Relaxed structures: InGaNAs

Films of InGaNAs with (11-20) faces were cut to different thicknesses. Each has the bulk's composition, and bare surfaces. Indices refer to the conventional cell of the ordered crystal (P3m1). The in-plane lattice was held at the bulk's, and all atoms relaxed.

The (11-20) surface of InGaNAs (P3m1), 3.7 Å film, relaxed in PBEsol (Quantum ESPRESSO):
8
Lattice="6.1875 0 0 0 6.4881 0 0 0 14.873" pbc="T T F"
As 0.738 3.381 5.953
In 3.08 3.518 6.946
N 4.145 5.262 7.037
Ga 5.959 5.141 7.285
Ga 5.959 1.897 7.588
N 4.145 2.018 7.836
In 3.08 0.274 7.927
As 0.738 0.137 8.92
